Relaxed structures: ZrTiFe2Ir2Al2

In ZrTiFe2Ir2Al2, one Fe atom in 8 was replaced by Zn, Ru or Pt. All runs used one cell of 32 atoms, in which the atoms and the lattice relaxed.

ZrTiFe2Ir2Al2 (P-4m2), relaxed in r2SCAN+rVV10:
{"group": "P-4m2", "cell": {"a": 4.273, "c": 6.071}, "sites": [["Al", "1b", 0.5, 0.5, 0], ["Al", "1d", 0, 0, 0.5], ["Fe", "2g", 0, 0.5, 0.2606], ["Ir", "2g", 0, 0.5, 0.7392], ["Ti", "1c", 0.5, 0.5, 0.5], ["Zr", "1a", 0, 0, 0]]}

Zn substituting for Fe in ZrTiFe2Ir2Al2 (P-4m2), 1 in 8, relaxed in r2SCAN:
32
Lattice="0 8.5901 0 -8.6014 0 0 4.3007 4.295 6.1123" pbc="T T T"
Zr -4.301 4.306 0.005
Al -6.439 6.443 0.011
Al -2.162 6.443 0.011
Zr -4.301 8.579 0.005
Fe -4.301 2.148 1.597
Ir -6.454 4.29 1.591
Ir -2.148 4.29 1.591
Fe -4.301 6.443 1.583
Fe 0 6.443 1.589
Ir -6.454 8.595 1.591
Ir -2.148 8.595 1.591
Zn 0 2.148 1.68
Al -4.301 4.313 3.042
Ti -6.436 6.443 3.041
Ti -2.166 6.443 3.041
Al -4.301 8.572 3.042
Al 0 4.342 3.076
Al 0 8.543 3.076
Ti -6.408 10.738 3.08
Ti -2.194 10.738 3.08
Fe -2.153 4.296 4.516
Fe 2.153 4.296 4.516
Ir -4.301 6.443 4.503
Ir 0 6.443 4.522
Fe -2.153 8.59 4.516
Fe 2.153 8.59 4.516
Ir -4.301 10.738 4.517
Ir 0 10.738 4.504
Zr -4.301 4.287 6.096
Al -2.133 6.443 6.085
Al 2.133 6.443 6.085
Zr -4.301 8.598 6.096

Zn substituting for Fe in ZrTiFe2Ir2Al2 (P-4m2), 1 in 8, relaxed in PBEsol:
32
Lattice="0 8.5485 0 -8.5575 0 0 4.2788 4.2742 6.0835" pbc="T T T"
Zr -4.279 4.285 0.005
Al -6.403 6.411 0.014
Al -2.154 6.411 0.014
Zr -4.279 8.537 0.005
Fe -4.279 2.137 1.592
Ir -6.423 4.267 1.582
Ir -2.135 4.267 1.582
Fe -4.279 6.411 1.575
Fe 0 6.411 1.581
Ir -6.423 8.556 1.582
Ir -2.135 8.556 1.582
Zn 0 2.137 1.667
Al -4.279 4.295 3.026
Ti -6.402 6.411 3.026
Ti -2.156 6.411 3.026
Al -4.279 8.527 3.026
Al 0 4.32 3.062
Al 0 8.502 3.062
Ti -6.371 10.686 3.07
Ti -2.186 10.686 3.07
Fe -2.143 4.273 4.495
Fe 2.143 4.273 4.495
Ir -4.279 6.411 4.486
Ir 0 6.411 4.502
Fe -2.143 8.55 4.495
Fe 2.143 8.55 4.495
Ir -4.279 10.686 4.495
Ir 0 10.686 4.48
Zr -4.279 4.261 6.066
Al -2.123 6.411 6.056
Al 2.123 6.411 6.056
Zr -4.279 8.561 6.066

Zn substituting for Fe in ZrTiFe2Ir2Al2 (P-4m2), 1 in 8, relaxed in r2SCAN+rVV10:
32
Lattice="0 8.5689 0 -8.58 0 0 4.29 4.2844 6.0974" pbc="T T T"
Zr -4.29 4.295 0.005
Al -6.423 6.427 0.011
Al -2.157 6.427 0.011
Zr -4.29 8.558 0.005
Fe -4.29 2.142 1.593
Ir -6.438 4.279 1.587
Ir -2.142 4.279 1.587
Fe -4.29 6.427 1.579
Fe 0 6.427 1.585
Ir -6.438 8.574 1.587
Ir -2.142 8.574 1.587
Zn 0 2.142 1.673
Al -4.29 4.302 3.035
Ti -6.42 6.427 3.034
Ti -2.16 6.427 3.034
Al -4.29 8.551 3.035
Al 0 4.33 3.068
Al 0 8.523 3.068
Ti -6.392 10.711 3.072
Ti -2.187 10.711 3.072
Fe -2.148 4.285 4.506
Fe 2.148 4.285 4.506
Ir -4.29 6.427 4.493
Ir 0 6.427 4.511
Fe -2.148 8.568 4.506
Fe 2.148 8.568 4.506
Ir -4.29 10.711 4.506
Ir 0 10.711 4.493
Zr -4.29 4.276 6.082
Al -2.129 6.427 6.071
Al 2.129 6.427 6.071
Zr -4.29 8.577 6.082

Ru substituting for Fe in ZrTiFe2Ir2Al2 (P-4m2), 1 in 8, relaxed in r2SCAN:
32
Lattice="0 8.5923 0 -8.5836 0 0 4.2918 4.2961 6.1" pbc="T T T"
Zr -4.292 4.296 0.002
Al -6.428 6.444 0.007
Al -2.156 6.444 0.007
Zr -4.292 8.593 0.002
Fe -4.292 2.148 1.591
Ru 0 2.148 1.581
Ir -6.432 4.305 1.591
Ir -2.151 4.305 1.591
Fe -4.292 6.444 1.589
Fe 0 6.444 1.592
Ir -6.432 8.583 1.591
Ir -2.151 8.583 1.591
Al -4.292 4.305 3.045
Ti -6.435 6.444 3.049
Ti -2.149 6.444 3.049
Al -4.292 8.584 3.045
Al 0 4.314 3.06
Al 0 8.575 3.06
Ti -6.417 10.74 3.064
Ti -2.167 10.74 3.064
Fe -2.146 4.295 4.51
Fe 2.146 4.295 4.51
Ir -4.292 6.444 4.506
Ir 0 6.444 4.511
Fe -2.146 8.593 4.51
Fe 2.146 8.593 4.51
Ir -4.292 10.74 4.502
Ir 0 10.74 4.525
Al -2.136 6.444 6.088
Al 2.136 6.444 6.088
Zr -4.292 8.616 6.084
Zr -4.292 12.865 6.084

Ru substituting for Fe in ZrTiFe2Ir2Al2 (P-4m2), 1 in 8, relaxed in PBEsol:
32
Lattice="0 8.5497 0 -8.5406 0 0 4.2703 4.2749 6.0705" pbc="T T T"
Zr -4.27 4.275 0.002
Al -6.394 6.412 0.009
Al -2.147 6.412 0.009
Zr -4.27 8.55 0.002
Fe -4.27 2.137 1.584
Ru 0 2.137 1.572
Ir -6.402 4.281 1.582
Ir -2.139 4.281 1.582
Fe -4.27 6.412 1.582
Fe 0 6.412 1.584
Ir -6.402 8.543 1.582
Ir -2.139 8.543 1.582
Al -4.27 4.286 3.029
Al 0 4.294 3.047
Ti -6.401 6.412 3.034
Ti -2.139 6.412 3.034
Al -4.27 8.539 3.029
Al 0 8.531 3.047
Ti -6.382 10.687 3.051
Ti -2.159 10.687 3.051
Fe -2.136 4.273 4.488
Fe 2.136 4.273 4.488
Ir -4.27 6.412 4.489
Ir 0 6.412 4.491
Fe -2.136 8.551 4.488
Fe 2.136 8.551 4.488
Ir -4.27 10.687 4.48
Ir 0 10.687 4.501
Al -2.124 6.412 6.057
Al 2.124 6.412 6.057
Zr -4.27 8.576 6.053
Zr -4.27 12.798 6.053

Ru substituting for Fe in ZrTiFe2Ir2Al2 (P-4m2), 1 in 8, relaxed in r2SCAN+rVV10:
32
Lattice="0 8.5712 0 -8.5626 0 0 4.2813 4.2856 6.0853" pbc="T T T"
Zr -4.281 4.285 0.002
Al -6.412 6.428 0.007
Al -2.151 6.428 0.007
Zr -4.281 8.571 0.002
Fe -4.281 2.143 1.587
Ru 0 2.143 1.577
Ir -6.417 4.294 1.587
Ir -2.146 4.294 1.587
Fe -4.281 6.428 1.585
Fe 0 6.428 1.587
Ir -6.417 8.563 1.587
Ir -2.146 8.563 1.587
Al -4.281 4.294 3.037
Ti -6.419 6.428 3.042
Ti -2.144 6.428 3.042
Al -4.281 8.563 3.037
Al 0 4.303 3.053
Al 0 8.554 3.053
Ti -6.401 10.714 3.057
Ti -2.162 10.714 3.057
Fe -2.141 4.285 4.499
Fe 2.141 4.285 4.499
Ir -4.281 6.428 4.496
Ir 0 6.428 4.501
Fe -2.141 8.572 4.499
Fe 2.141 8.572 4.499
Ir -4.281 10.714 4.491
Ir 0 10.714 4.514
Al -2.131 6.428 6.073
Al 2.131 6.428 6.073
Zr -4.281 8.595 6.07
Zr -4.281 12.833 6.07

Pt substituting for Fe in ZrTiFe2Ir2Al2 (P-4m2), 1 in 8, spin-polarized, relaxed in r2SCAN:
32
Lattice="0 8.6017 0 -8.5983 0 0 4.2992 4.3008 6.1505" pbc="T T T"
Zr -4.299 4.306 0.007
Al -6.438 6.451 0.012
Al -2.161 6.451 0.012
Zr -4.299 8.596 0.007
Fe -4.299 2.15 1.613
Pt 0 2.15 1.614
Ir -6.452 4.298 1.605
Ir -2.146 4.298 1.605
Fe -4.299 6.451 1.611
Fe 0 6.451 1.599
Ir -6.452 8.604 1.605
Ir -2.146 8.604 1.605
Al -4.299 4.311 3.063
Al 0 4.353 3.101
Ti -6.45 6.451 3.064
Ti -2.148 6.451 3.064
Al 0 8.55 3.101
Al -4.299 8.591 3.063
Ti -6.387 10.752 3.106
Ti -2.211 10.752 3.106
Fe -2.154 4.297 4.545
Fe 2.154 4.297 4.545
Ir -4.299 6.451 4.546
Fe -2.154 8.606 4.545
Fe 2.154 8.606 4.545
Ir -4.299 10.752 4.541
Ir 0 10.752 4.544
Ir 0 6.451 4.556
Al -2.115 6.451 6.117
Al 2.115 6.451 6.117
Zr -4.299 8.644 6.122
Zr -4.299 12.86 6.122

Pt substituting for Fe in ZrTiFe2Ir2Al2 (P-4m2), 1 in 8, spin-polarized, relaxed in PBEsol (doubtful):
32
Lattice="0 8.5339 0 -8.5293 0 0 4.2647 4.2669 6.1387" pbc="T T T"
Zr -4.265 4.273 0.005
Al -6.381 6.4 0.013
Al -2.148 6.4 0.013
Zr -4.265 8.528 0.005
Fe -4.265 2.133 1.612
Pt 0 2.133 1.613
Ir -6.399 4.266 1.602
Ir -2.13 4.266 1.602
Fe -4.265 6.4 1.604
Fe 0 6.4 1.597
Ir -6.399 8.535 1.602
Ir -2.13 8.535 1.602
Al -4.265 4.282 3.057
Al 0 4.313 3.098
Ti -6.392 6.4 3.061
Ti -2.138 6.4 3.061
Al -4.265 8.519 3.057
Al 0 8.488 3.098
Ti -6.341 10.667 3.111
Ti -2.188 10.667 3.111
Fe -2.137 4.261 4.534
Fe 2.137 4.261 4.534
Ir -4.265 6.4 4.532
Ir 0 6.4 4.544
Fe -2.137 8.54 4.534
Fe 2.137 8.54 4.534
Ir -4.265 10.667 4.53
Ir 0 10.667 4.542
Al -2.104 6.4 6.102
Al 2.104 6.4 6.102
Zr -4.265 8.574 6.104
Zr -4.265 12.76 6.104

Pt substituting for Fe in ZrTiFe2Ir2Al2 (P-4m2), 1 in 8, spin-polarized, relaxed in r2SCAN+rVV10 (doubtful):
32
Lattice="0 8.5775 0 -8.5741 0 0 4.287 4.2887 6.1359" pbc="T T T"
Zr -4.287 4.295 0.007
Al -6.419 6.433 0.012
Al -2.155 6.433 0.012
Zr -4.287 8.572 0.007
Fe -4.287 2.144 1.608
Pt 0 2.144 1.609
Ir -6.435 4.286 1.601
Ir -2.14 4.286 1.601
Fe -4.287 6.433 1.607
Fe 0 6.433 1.595
Ir -6.435 8.58 1.601
Ir -2.14 8.58 1.601
Al -4.287 4.3 3.056
Al 0 4.341 3.094
Ti -6.431 6.433 3.057
Ti -2.143 6.433 3.057
Al 0 8.526 3.094
Al -4.287 8.567 3.056
Ti -6.37 10.722 3.099
Ti -2.204 10.722 3.099
Fe -2.148 4.285 4.535
Fe 2.148 4.285 4.535
Ir -4.287 6.433 4.536
Ir 0 6.433 4.545
Fe -2.148 8.582 4.535
Fe 2.148 8.582 4.535
Ir -4.287 10.722 4.53
Ir 0 10.722 4.532
Al -2.109 6.433 6.103
Al 2.109 6.433 6.103
Zr -4.287 8.62 6.107
Zr -4.287 12.824 6.107
